Relaxed structures: Li2CdSiGe2

In Li2CdSiGe2, one Li atom in 8 (site 2 of 2) was replaced by Zn or Pb. All runs used one cell of 24 atoms, in which the atoms and the lattice relaxed.

Li2CdSiGe2 (R3m), relaxed in PBEsol (VASP):
{"group": "R3m", "cell": {"a": 4.29, "c": 20.962}, "sites": [["Cd", "3a", 0, 0, 0.498], ["Ge", "3a", 0, 0, 0.12], ["Ge", "3a", 0, 0, 0.6293], ["Li", "3a", 0, 0, 0.2433], ["Li", "3a", 0, 0, 0.7547], ["Si", "3a", 0, 0, 0.0047]]}

Zn substituting for Li (site 2 of 2) in Li2CdSiGe2 (R3m), 1 in 8, relaxed in PBE (GPAW):
{"group": "R3m", "cell": {"a": 8.755, "c": 21.21}, "sites": [["Cd", "3a", 0, 0, 0.5026], ["Cd", "9b", 0.1685, 0.337, 0.828], ["Ge", "3a", 0, 0, 0.1106], ["Ge", "3a", 0, 0, 0.6326], ["Ge", "9b", 0.0026, 0.5013, 0.1232], ["Ge", "9b", 0.181, 0.3621, 0.961], ["Li", "3a", 0, 0, 0.7579], ["Li", "9b", 0.1699, 0.3398, 0.0862], ["Li", "9b", 0.1737, 0.3473, 0.5827], ["Si", "3a", 0, 0, 0.9959], ["Si", "9b", 0.1669, 0.3338, 0.3409], ["Zn", "3a", 0, 0, 0.2339]]}

Zn substituting for Li (site 2 of 2) in Li2CdSiGe2 (R3m), 1 in 8, relaxed in PBEsol (VASP):
{"group": "R3m", "cell": {"a": 8.637, "c": 20.92}, "sites": [["Cd", "3a", 0, 0, 0.5024], ["Cd", "9b", 0.1686, 0.3373, 0.8285], ["Ge", "3a", 0, 0, 0.1109], ["Ge", "3a", 0, 0, 0.6324], ["Ge", "9b", 0.0023, 0.5011, 0.1234], ["Ge", "9b", 0.1808, 0.3616, 0.9608], ["Li", "3a", 0, 0, 0.7582], ["Li", "9b", 0.1699, 0.3398, 0.0864], ["Li", "9b", 0.1726, 0.3452, 0.5825], ["Si", "3a", 0, 0, 0.9957], ["Si", "9b", 0.1672, 0.3343, 0.3406], ["Zn", "3a", 0, 0, 0.2338]]}

Pb substituting for Li (site 2 of 2) in Li2CdSiGe2 (R3m), 1 in 8, relaxed in PBE (GPAW):
{"group": "R3m", "cell": {"a": 8.92, "c": 21.296}, "sites": [["Cd", "3a", 0, 0, 0.4948], ["Cd", "9b", 0.0093, 0.5047, 0.4953], ["Ge", "3a", 0, 0, 0.1199], ["Ge", "3a", 0, 0, 0.6292], ["Ge", "9b", 0.0005, 0.5002, 0.1188], ["Ge", "9b", 0.0249, 0.5125, 0.6307], ["Li", "3a", 0, 0, 0.7545], ["Li", "9b", 0.0076, 0.5038, 0.2431], ["Li", "9b", 0.167, 0.3339, 0.089], ["Pb", "3a", 0, 0, 0.254], ["Si", "3a", 0, 0, 0.0055], ["Si", "9b", 0.1726, 0.3452, 0.3372]]}

Pb substituting for Li (site 2 of 2) in Li2CdSiGe2 (R3m), 1 in 8, relaxed in PBEsol (VASP):
{"group": "R3m", "cell": {"a": 8.806, "c": 21.001}, "sites": [["Cd", "3a", 0, 0, 0.4953], ["Cd", "9b", 0.0086, 0.5043, 0.4954], ["Ge", "3a", 0, 0, 0.1188], ["Ge", "3a", 0, 0, 0.629], ["Ge", "9b", 0.0005, 0.5002, 0.1191], ["Ge", "9b", 0.023, 0.5115, 0.6308], ["Li", "3a", 0, 0, 0.7549], ["Li", "9b", 0.0069, 0.5034, 0.2433], ["Li", "9b", 0.1673, 0.3347, 0.0896], ["Pb", "3a", 0, 0, 0.2526], ["Si", "3a", 0, 0, 0.0041], ["Si", "9b", 0.1724, 0.3447, 0.3369]]}
